Relaxed structures: Mo3B4

In Mo3B4, every Mo atom was replaced by V, Cr or Nb. Each began in the structure of Mo3B4, and the atoms and the lattice relaxed within its symmetry.

Mo3B4 (Immm), relaxed in HSE12s:
{"group": "Immm", "cell": {"a": 3.056, "b": 3.119, "c": 13.811}, "sites": [["B", "4i", 0, 0, 0.4351], ["B", "4j", 0, 0.5, 0.1363], ["Mo", "2a", 0, 0, 0], ["Mo", "4j", 0, 0.5, 0.3168]]}

V3B4 (Immm), held on the lattice of Mo3B4, relaxed in r2SCAN:
{"group": "Immm", "cell": {"a": 3.072, "b": 3.15, "c": 13.891}, "sites": [["B", "4i", 0, 0, 0.4346], ["B", "4j", 0, 0.5, 0.1352], ["V", "2a", 0, 0, 0], ["V", "4j", 0, 0.5, 0.3138]]}

V3B4 (Immm), held on the lattice of Mo3B4, relaxed in PBEsol:
{"group": "Immm", "cell": {"a": 3.062, "b": 3.136, "c": 13.832}, "sites": [["B", "4i", 0, 0, 0.4345], ["B", "4j", 0, 0.5, 0.1355], ["V", "2a", 0, 0, 0], ["V", "4j", 0, 0.5, 0.3137]]}

V3B4 (Immm), held on the lattice of Mo3B4, relaxed in HSE06:
{"group": "Immm", "cell": {"a": 3.061, "b": 3.125, "c": 13.855}, "sites": [["B", "4i", 0, 0, 0.4347], ["B", "4j", 0, 0.5, 0.136], ["V", "2a", 0, 0, 0], ["V", "4j", 0, 0.5, 0.3132]]}
